Orthorhombic RhSbS from first principles

This crystal was modelled from CoAsS (P21) by replacing Co by Rh, then replacing As by Sb.

Method
r2SCAN: meta-GGA DFT (VASP), gave the structure
HSE06: hybrid DFT (VASP), at the r2SCAN geometry
PBEsol: plane-wave DFT (VASP), relaxed for itself
PET-MAD-S 1.6: machine-learned potential, relaxed for itself

Computing times, on virtual CPUs of a shared AMD EPYC server
Method | k-points | One run
r2SCAN (VASP) | 9×6×7 | 3.9 min on 1 CPU
PBEsol (VASP) | 9×6×7 | 1.7 min on 1 CPU
revTPSS (VASP) | 9×6×7 | 2.8 min on 2 CPUs
HSE06 (VASP) | 5×3×4 | 8 min on 16 CPUs
sX-LDA (VASP) | 5×3×4 | 17 min on 16 CPUs
PET-MAD-S 1.6 | n/a | under 1 s on 1 CPU
One run is the wall time to compute the 6-atom cell from scratch, at fixed geometry with those k-points, plus any analysis of its bands, orbitals and charges, which differs between methods.

Spin-orbit coupling is left out of the properties listed below, though the crystal holds Sb. The formation energy's elemental references include the S8 molecule. The density of states is a broadened average over interpolated bands, and can be 20% or more from the value at the Fermi level itself.

Properties
Property | r2SCAN | HSE06 | PBEsol | PET-MAD-S 1.6
Band gap (eV) | 0.09 | 0.58 | 0.00 | n/a
Formation energy (eV/atom) | −0.661 | n/a | −0.611 | −0.652
Volume per atom (Å³) | 19.25 | n/a | 18.72 | 19.26
Bulk modulus (GPa) | 127 | n/a | 136 | 123
Density of states at E_F (states/eV per atom) | n/a | n/a | 0.05 | n/a
Shear modulus (GPa) | 70 | n/a | 69 | 66
Debye temperature from elasticity (K) | 381 | n/a | 376 | 370
Highest phonon at Γ (cm⁻¹) | n/a | n/a | 341 | 328

Experiment
A sample of this composition has been made, with a cell that fits P213 (quoted by Mindat.org (n.d.)).

Stability
At 0 K, PBEsol finds no imaginary vibration at the zone centre.

Structure
Orthorhombic, Pmn21 (No. 31), with a = 3.816 Å, b = 4.981 Å, c = 6.077 Å
S 2a (0, 0.446, 0.624)
Rh 2a (0, 0.268, 0.996)
Sb 2a (0, 0.043, 0.374)